Relaxed structures: MgBeZn4S6

A uniaxial stress strained MgBeZn4S6 along [100]. Positive strain is tensile. Indices refer to the conventional cell of the ordered crystal (Cm). The atoms and the rest of the lattice relaxed, so that the only stress is the imposed one.

MgBeZn4S6 (Cm), -2% uniaxial strain along [100], relaxed in HSE06 (VASP):
{"group": "Cm", "cell": {"a": 6.435, "b": 11.465, "c": 6.232, "beta": 90.01}, "sites": [["Be", "2a", 0.3314, 0.5, 0.0018], ["Mg", "2a", 0.158, 0, 0.4991], ["S", "2a", 0.1454, 0, 0.1078], ["S", "2a", 0.32, 0.5, 0.6617], ["S", "4b", 0.1822, 0.346, 0.1214], ["S", "4b", 0.3341, 0.1715, 0.6241], ["Zn", "4b", 0.1715, 0.3382, 0.4986], ["Zn", "4b", 0.3348, 0.1684, 0.9998]]}

MgBeZn4S6 (Cm), -2% uniaxial strain along [100], relaxed in PBEsol (VASP):
{"group": "Cm", "cell": {"a": 6.374, "b": 11.361, "c": 6.186, "beta": 90.02}, "sites": [["Be", "2a", 0.3306, 0.5, 0.9983], ["Mg", "2a", 0.1585, 0, 0.5013], ["S", "2a", 0.1472, 0, 0.8947], ["S", "2a", 0.317, 0.5, 0.3389], ["S", "4b", 0.1815, 0.3451, 0.8775], ["S", "4b", 0.3353, 0.1729, 0.3743], ["Zn", "4b", 0.1713, 0.338, 0.5023], ["Zn", "4b", 0.3352, 0.1688, 0]]}

MgBeZn4S6 (Cm), -2% uniaxial strain along [100], relaxed in r2SCAN (VASP):
{"group": "Cm", "cell": {"a": 6.408, "b": 11.42, "c": 6.211, "beta": 90.02}, "sites": [["Be", "2a", 0.3311, 0.5, 0.9987], ["Mg", "2a", 0.159, 0, 0.5007], ["S", "2a", 0.1474, 0, 0.8925], ["S", "2a", 0.3187, 0.5, 0.3404], ["S", "4b", 0.1812, 0.3449, 0.8777], ["S", "4b", 0.3347, 0.1722, 0.3749], ["Zn", "4b", 0.1712, 0.3378, 0.5018], ["Zn", "4b", 0.3349, 0.1686, 0.0002]]}

MgBeZn4S6 (Cm), -1% uniaxial strain along [100], relaxed in HSE06 (VASP):
{"group": "Cm", "cell": {"a": 6.5, "b": 11.418, "c": 6.221, "beta": 90.01}, "sites": [["Be", "2a", 0.3308, 0.5, 0.9983], ["Mg", "2a", 0.158, 0, 0.5001], ["S", "2a", 0.1434, 0, 0.8923], ["S", "2a", 0.3217, 0.5, 0.339], ["S", "4b", 0.1805, 0.3459, 0.8791], ["S", "4b", 0.3364, 0.1714, 0.3763], ["Zn", "4b", 0.1715, 0.338, 0.501], ["Zn", "4b", 0.3347, 0.1683, 0.9996]]}

MgBeZn4S6 (Cm), -1% uniaxial strain along [100], relaxed in PBEsol (VASP):
{"group": "Cm", "cell": {"a": 6.439, "b": 11.312, "c": 6.175, "beta": 90.04}, "sites": [["Be", "2a", 0.33, 0.5, 0.9983], ["Mg", "2a", 0.1584, 0, 0.5004], ["S", "2a", 0.1451, 0, 0.8948], ["S", "2a", 0.3187, 0.5, 0.3396], ["S", "4b", 0.1796, 0.3451, 0.8781], ["S", "4b", 0.3378, 0.1728, 0.3747], ["Zn", "4b", 0.1714, 0.3378, 0.502], ["Zn", "4b", 0.335, 0.1686, 0.9995]]}

MgBeZn4S6 (Cm), -1% uniaxial strain along [100], relaxed in r2SCAN (VASP):
{"group": "Cm", "cell": {"a": 6.473, "b": 11.37, "c": 6.202, "beta": 90.04}, "sites": [["Be", "2a", 0.3303, 0.5, 0.9987], ["Mg", "2a", 0.1591, 0, 0.4997], ["S", "2a", 0.1452, 0, 0.8923], ["S", "2a", 0.3206, 0.5, 0.341], ["S", "4b", 0.1792, 0.3448, 0.8782], ["S", "4b", 0.3373, 0.1721, 0.3753], ["Zn", "4b", 0.1714, 0.3377, 0.5016], ["Zn", "4b", 0.3346, 0.1683, 0.9998]]}

MgBeZn4S6 (Cm), +1% uniaxial strain along [100], relaxed in HSE06 (VASP):
{"group": "Cm", "cell": {"a": 6.632, "b": 11.33, "c": 6.196, "beta": 90.06}, "sites": [["Be", "2a", 0.1704, 0, 0.0017], ["Mg", "2a", 0.3423, 0.5, 0.5016], ["S", "2a", 0.1754, 0, 0.6597], ["S", "2a", 0.3601, 0.5, 0.1076], ["S", "4b", 0.1594, 0.3288, 0.6229], ["S", "4b", 0.3226, 0.1542, 0.12], ["Zn", "4b", 0.1653, 0.3321, 0.0013], ["Zn", "4b", 0.3286, 0.1624, 0.4998]]}

MgBeZn4S6 (Cm), +1% uniaxial strain along [100], relaxed in PBEsol (VASP):
{"group": "Cm", "cell": {"a": 6.569, "b": 11.222, "c": 6.151, "beta": 90.07}, "sites": [["Be", "2a", 0.1711, 0, 0.0017], ["Mg", "2a", 0.3419, 0.5, 0.5015], ["S", "2a", 0.1783, 0, 0.659], ["S", "2a", 0.3585, 0.5, 0.1051], ["S", "4b", 0.1577, 0.3275, 0.6244], ["S", "4b", 0.3237, 0.1551, 0.1209], ["Zn", "4b", 0.1651, 0.3318, 0.0015], ["Zn", "4b", 0.3286, 0.1627, 0.4988]]}

MgBeZn4S6 (Cm), +1% uniaxial strain along [100], relaxed in r2SCAN (VASP):
{"group": "Cm", "cell": {"a": 6.604, "b": 11.279, "c": 6.18, "beta": 90.08}, "sites": [["Be", "2a", 0.171, 0, 0.0014], ["Mg", "2a", 0.3413, 0.5, 0.5022], ["S", "2a", 0.1765, 0, 0.6579], ["S", "2a", 0.3583, 0.5, 0.1077], ["S", "4b", 0.1585, 0.3281, 0.6239], ["S", "4b", 0.3239, 0.1554, 0.1208], ["Zn", "4b", 0.1654, 0.3322, 0.001], ["Zn", "4b", 0.3287, 0.1627, 0.4989]]}

MgBeZn4S6 (Cm), +2% uniaxial strain along [100], relaxed in HSE06 (VASP):
{"group": "Cm", "cell": {"a": 6.697, "b": 11.289, "c": 6.183, "beta": 90.08}, "sites": [["Be", "2a", 0.1711, 0, 0.0017], ["Mg", "2a", 0.3424, 0.5, 0.5025], ["S", "2a", 0.174, 0, 0.6591], ["S", "2a", 0.3616, 0.5, 0.1075], ["S", "4b", 0.1575, 0.3289, 0.6224], ["S", "4b", 0.324, 0.1543, 0.1195], ["Zn", "4b", 0.1654, 0.3322, 0.0017], ["Zn", "4b", 0.3286, 0.1626, 0.5002]]}

MgBeZn4S6 (Cm), +2% uniaxial strain along [100], relaxed in PBEsol (VASP):
{"group": "Cm", "cell": {"a": 6.634, "b": 11.18, "c": 6.138, "beta": 90.09}, "sites": [["Be", "2a", 0.1717, 0, 0.0018], ["Mg", "2a", 0.342, 0.5, 0.5025], ["S", "2a", 0.177, 0, 0.6583], ["S", "2a", 0.3602, 0.5, 0.105], ["S", "4b", 0.1557, 0.3276, 0.6239], ["S", "4b", 0.3252, 0.1552, 0.1204], ["Zn", "4b", 0.1652, 0.3319, 0.0019], ["Zn", "4b", 0.3286, 0.163, 0.4992]]}

MgBeZn4S6 (Cm), +2% uniaxial strain along [100], relaxed in r2SCAN (VASP):
{"group": "Cm", "cell": {"a": 6.669, "b": 11.239, "c": 6.168, "beta": 90.09}, "sites": [["Be", "2a", 0.1714, 0, 0.0014], ["Mg", "2a", 0.3418, 0.5, 0.5031], ["S", "2a", 0.1756, 0, 0.6572], ["S", "2a", 0.3595, 0.5, 0.1075], ["S", "4b", 0.157, 0.3282, 0.6234], ["S", "4b", 0.3249, 0.1555, 0.1204], ["Zn", "4b", 0.1648, 0.3323, 0.0015], ["Zn", "4b", 0.3292, 0.1628, 0.4993]]}

MgBeZn4S6 (Cm), +2% uniaxial strain along [100], other dimensions held, relaxed in HSE06 (VASP):
{"group": "Cm", "cell": {"a": 6.697, "b": 11.373, "c": 6.209, "beta": 90.03}, "sites": [["Be", "2a", 0.1707, 0, 0.0016], ["Mg", "2a", 0.3422, 0.5, 0.5024], ["S", "2a", 0.1749, 0, 0.6589], ["S", "2a", 0.3605, 0.5, 0.1074], ["S", "4b", 0.1586, 0.3288, 0.6224], ["S", "4b", 0.3232, 0.1543, 0.1197], ["Zn", "4b", 0.1654, 0.332, 0.0015], ["Zn", "4b", 0.3287, 0.1626, 0.5004]]}

MgBeZn4S6 (Cm), +2% uniaxial strain along [100], other dimensions held, relaxed in PBEsol (VASP):
{"group": "Cm", "cell": {"a": 6.634, "b": 11.266, "c": 6.163, "beta": 90.06}, "sites": [["Be", "2a", 0.1714, 0, 0.0016], ["Mg", "2a", 0.3418, 0.5, 0.5024], ["S", "2a", 0.1778, 0, 0.6581], ["S", "2a", 0.359, 0.5, 0.1048], ["S", "4b", 0.1569, 0.3274, 0.624], ["S", "4b", 0.3243, 0.1552, 0.1207], ["Zn", "4b", 0.1651, 0.3318, 0.0017], ["Zn", "4b", 0.3287, 0.1629, 0.4995]]}

MgBeZn4S6 (Cm), +2% uniaxial strain along [100], other dimensions held, relaxed in r2SCAN (VASP):
{"group": "Cm", "cell": {"a": 6.669, "b": 11.323, "c": 6.192, "beta": 90.06}, "sites": [["Be", "2a", 0.171, 0, 0.0012], ["Mg", "2a", 0.3417, 0.5, 0.5029], ["S", "2a", 0.1764, 0, 0.657], ["S", "2a", 0.3584, 0.5, 0.1073], ["S", "4b", 0.1582, 0.3281, 0.6234], ["S", "4b", 0.324, 0.1555, 0.1206], ["Zn", "4b", 0.1646, 0.3322, 0.0013], ["Zn", "4b", 0.3295, 0.1628, 0.4997]]}
